Computed properties of Mg2Y3Hf (P4/mmm)

This crystal was modelled from Mg2Sc3Hf (P4/mmm) by replacing Sc by Y.

Structure relaxed by r2SCAN in our DFT code. Relaxed separately: the hybrid HSE06 (our DFT code).

Computing times, on virtual CPUs of a shared AMD EPYC server
Method | k-points | One run
r2SCAN (our DFT code) | 12×12×3 | 63 s on 1 CPU
SCAN+rVV10 (VASP) | 12×12×3 | not given
SCAN (VASP) | 12×12×3 | not given
HSE06 (our DFT code) | 10×10×3 | 41 s on 6 CPUs
HISS (our DFT code) | 10×10×3 | 47 s on 6 CPUs
One run is the wall time to compute the 6-atom cell from scratch, at fixed geometry with those k-points, plus any analysis of its bands, orbitals and charges, which differs between methods.

A machine-learned potential finds that this structure, once disturbed, distorts and gains at least 19 meV per atom. The plasma energy is the unscreened one, from the bands' slopes on the Fermi surface, which was sampled on a fine grid of its own, and not on the k-mesh. It is not the plasmon's energy, which is shifted by transitions between bands. Among metals that have been measured, Drude fits to optical data mostly come within 10% of such values for simple and noble metals. They are up to about 40% lower for transition metals and their compounds, and lower still for strongly correlated ones. The mean over directions is a root mean square, and can be far from the value in any one direction: here the values in the basal plane and along c differ by a factor of up to 2.0. Spin-orbit coupling can matter with Hf: in tests on metals with 5d elements, it lowered the plasma energy by 5% typically and 17% at most. The product ρλ of resistivity and mean free path follows from the Fermi surface alone, which was sampled on a fine grid of its own, and not on the k-mesh. It assumes one mean free path λ for all electrons, and gives neither ρ nor λ by itself. The smaller it is, the less resistivity a thin film's or wire's surfaces add. As a guide to real films it is rough: among metals that have been measured, fits to resistivity against thickness match it for some, and are larger for most, at times tenfold. The mean over directions is a harmonic one, and can be far from the value in any one direction: here the values in the basal plane and along c differ by a factor of up to 4.0. Spin-orbit coupling can matter with Hf: in tests on W and Pt, it raised ρλ by 10 to 25%. HSE06 tends to make a metal's bands too wide and its moments too large, so a GGA is often nearer to measurement.

Tetragonal, P4/mmm (No. 123), with a = 3.461 Å, c = 13.786 Å
Mg 2h (1/2, 1/2, 0.1655)
Y 1a (0, 0, 0), 2g (0, 0, 0.3380)
Hf 1d (1/2, 1/2, 1/2)

Property | r2SCAN | HSE06
Formation energy (eV/atom) | −0.014 | −0.023
Volume per atom (Å³) | 27.52 | 27.75
Drude plasma energy (mean over directions), in eV | 3.11 | n/a
Resistivity times mean free path, ρλ (mean over directions), in 10⁻¹⁶ Ω m² | 21.5 | n/a

It has no band gap in r2SCAN. It has none in HSE06 or HISS either. LDA in the program VASP disagrees on the volume per atom, giving 25.27 Å³.

At 0 K, PBEsol in our DFT code finds no imaginary vibration at the zone centre, though the machine-learned potential PET-OMat-S finds it unstable, with imaginary vibration in a supercell of 24 atoms (down to 39i cm⁻¹).